Relaxed structures: MgInAlO4

Biaxial strain was applied to MgInAlO4 in the (001) plane. Positive strain is tensile. The atoms and the rest of the lattice relaxed, so that the only stress is the imposed one.

MgInAlO4 (Imma), -0.75% biaxial strain in the (001) plane, relaxed in r2SCAN (VASP):
{"group": "Imma", "cell": {"a": 5.877, "b": 6.081, "c": 8.658}, "sites": [["Al", "4c", 0.25, 0.25, 0.25], ["In", "4a", 0, 0, 0], ["Mg", "4e", 0, 0.25, 0.6211], ["O", "8h", 0, 0.0321, 0.2498], ["O", "8i", 0.2498, 0.25, 0.0286]]}

MgInAlO4 (Imma), -0.75% biaxial strain in the (001) plane, relaxed in PBEsol (VASP):
{"group": "Imma", "cell": {"a": 5.881, "b": 6.083, "c": 8.682}, "sites": [["Al", "4c", 0.25, 0.25, 0.25], ["In", "4a", 0, 0, 0], ["Mg", "4e", 0, 0.25, 0.6218], ["O", "8h", 0, 0.0318, 0.2496], ["O", "8i", 0.2498, 0.25, 0.4715]]}

MgInAlO4 (Imma), -1.5% biaxial strain in the (001) plane, relaxed in r2SCAN (VASP):
{"group": "Imma", "cell": {"a": 5.832, "b": 6.035, "c": 8.722}, "sites": [["Al", "4c", 0.25, 0.25, 0.25], ["In", "4a", 0, 0, 0], ["Mg", "4e", 0, 0.25, 0.6215], ["O", "8h", 0, 0.0309, 0.2487], ["O", "8i", 0.2482, 0.25, 0.4704]]}

MgInAlO4 (Imma), -1.5% biaxial strain in the (001) plane, relaxed in PBEsol (VASP):
{"group": "Imma", "cell": {"a": 5.836, "b": 6.037, "c": 8.747}, "sites": [["Al", "4c", 0.25, 0.25, 0.25], ["In", "4a", 0, 0, 0], ["Mg", "4e", 0, 0.25, 0.6222], ["O", "8h", 0, 0.0306, 0.2484], ["O", "8i", 0.2478, 0.25, 0.4704]]}

MgInAlO4 (Imma), -2.25% biaxial strain in the (001) plane, relaxed in r2SCAN (VASP):
{"group": "Imma", "cell": {"a": 5.788, "b": 5.989, "c": 8.785}, "sites": [["Al", "4c", 0.25, 0.25, 0.25], ["In", "4a", 0, 0, 0], ["Mg", "4e", 0, 0.25, 0.6218], ["O", "8h", 0, 0.0297, 0.2476], ["O", "8i", 0.2462, 0.25, 0.4693]]}

MgInAlO4 (Imma), -2.25% biaxial strain in the (001) plane, relaxed in PBEsol (VASP):
{"group": "Imma", "cell": {"a": 5.792, "b": 5.991, "c": 8.812}, "sites": [["Al", "4c", 0.25, 0.25, 0.25], ["In", "4a", 0, 0, 0], ["Mg", "4e", 0, 0.25, 0.6224], ["O", "8h", 0, 0.0293, 0.2473], ["O", "8i", 0.2457, 0.25, 0.4692]]}

MgInAlO4 (Imma), -2.25% biaxial strain in the (001) plane, other dimensions held, relaxed in r2SCAN (VASP):
{"group": "Imma", "cell": {"a": 5.788, "b": 5.989, "c": 8.598}, "sites": [["Al", "4c", 0.25, 0.25, 0.25], ["In", "4a", 0, 0, 0], ["Mg", "4e", 0, 0.25, 0.6225], ["O", "8h", 0, 0.0305, 0.2496], ["O", "8i", 0.2473, 0.25, 0.471]]}

MgInAlO4 (Imma), -2.25% biaxial strain in the (001) plane, other dimensions held, relaxed in PBEsol (VASP):
{"group": "Imma", "cell": {"a": 5.792, "b": 5.991, "c": 8.615}, "sites": [["Al", "4c", 0.25, 0.25, 0.25], ["In", "4a", 0, 0, 0], ["Mg", "4e", 0, 0.25, 0.6232], ["O", "8h", 0, 0.0302, 0.2495], ["O", "8i", 0.2469, 0.25, 0.4711]]}
